Relaxed structures: Cd3S2Se

In Cd3S2Se, one Se atom in 6 (site 2 of 2) was replaced by As, Te or I. All runs used one cell of 36 atoms, in which the atoms and the lattice relaxed.

As substituting for Se (site 2 of 2) in Cd3S2Se (P3m1), 1 in 6, spin-polarized, relaxed in PBEsol (Quantum ESPRESSO):
{"group": "P31m", "cell": {"a": 7.223, "c": 20.625}, "sites": [["As", "1a", 0, 0, 0.7853], ["Cd", "1a", 0, 0, 0.3365], ["Cd", "1a", 0, 0, 0.6602], ["Cd", "1a", 0, 0, 0.998], ["Cd", "2b", "1/3", "2/3", 0.3356], ["Cd", "2b", "1/3", "2/3", 0.6596], ["Cd", "2b", "1/3", "2/3", 0.9992], ["Cd", "3c", 0, 0.3242, 0.8374], ["Cd", "3c", 0, 0.3325, 0.1747], ["Cd", "3c", 0, 0.3343, 0.4976], ["S", "1a", 0, 0, 0.4592], ["S", "2b", "1/3", "2/3", 0.4582], ["S", "3c", 0, 0.3328, 0.2969], ["S", "3c", 0, 0.3346, 0.9598], ["S", "3c", 0, 0.3348, 0.6202], ["Se", "1a", 0, 0, 0.126], ["Se", "2b", "1/3", "2/3", 0.1269], ["Se", "2b", "1/3", "2/3", 0.7891]]}

Te substituting for Se (site 2 of 2) in Cd3S2Se (P3m1), 1 in 6, relaxed in PBEsol (Quantum ESPRESSO):
{"group": "P31m", "cell": {"a": 7.28, "c": 20.574}, "sites": [["Cd", "1a", 0, 0, 0.3364], ["Cd", "1a", 0, 0, 0.653], ["Cd", "1a", 0, 0, 0.9963], ["Cd", "2b", "1/3", "2/3", 0.0011], ["Cd", "2b", "1/3", "2/3", 0.3344], ["Cd", "2b", "1/3", "2/3", 0.6587], ["Cd", "3c", 0, 0.3305, 0.1747], ["Cd", "3c", 0, 0.3353, 0.4959], ["Cd", "3c", 0, 0.3499, 0.8394], ["S", "1a", 0, 0, 0.4596], ["S", "2b", "1/3", "2/3", 0.4577], ["S", "3c", 0, 0.3321, 0.2975], ["S", "3c", 0, 0.3363, 0.6191], ["S", "3c", 0, 0.3366, 0.9619], ["Se", "1a", 0, 0, 0.1256], ["Se", "2b", "1/3", "2/3", 0.1291], ["Se", "2b", "1/3", "2/3", 0.7876], ["Te", "1a", 0, 0, 0.7886]]}

I substituting for Se (site 2 of 2) in Cd3S2Se (P3m1), 1 in 6, relaxed in PBEsol (Quantum ESPRESSO):
{"group": "P31m", "cell": {"a": 7.302, "c": 20.701}, "sites": [["Cd", "1a", 0, 0, 0.3365], ["Cd", "1a", 0, 0, 0.6386], ["Cd", "1a", 0, 0, 0.9996], ["Cd", "2b", "1/3", "2/3", 0.0037], ["Cd", "2b", "1/3", "2/3", 0.3341], ["Cd", "2b", "1/3", "2/3", 0.6548], ["Cd", "3c", 0, 0.3307, 0.1763], ["Cd", "3c", 0, 0.3364, 0.4937], ["Cd", "3c", 0, 0.3716, 0.8439], ["I", "1a", 0, 0, 0.7868], ["S", "1a", 0, 0, 0.4602], ["S", "2b", "1/3", "2/3", 0.4574], ["S", "3c", 0, 0.3319, 0.2983], ["S", "3c", 0, 0.3355, 0.963], ["S", "3c", 0, 0.3376, 0.6185], ["Se", "1a", 0, 0, 0.1272], ["Se", "2b", "1/3", "2/3", 0.1304], ["Se", "2b", "1/3", "2/3", 0.7857]]}
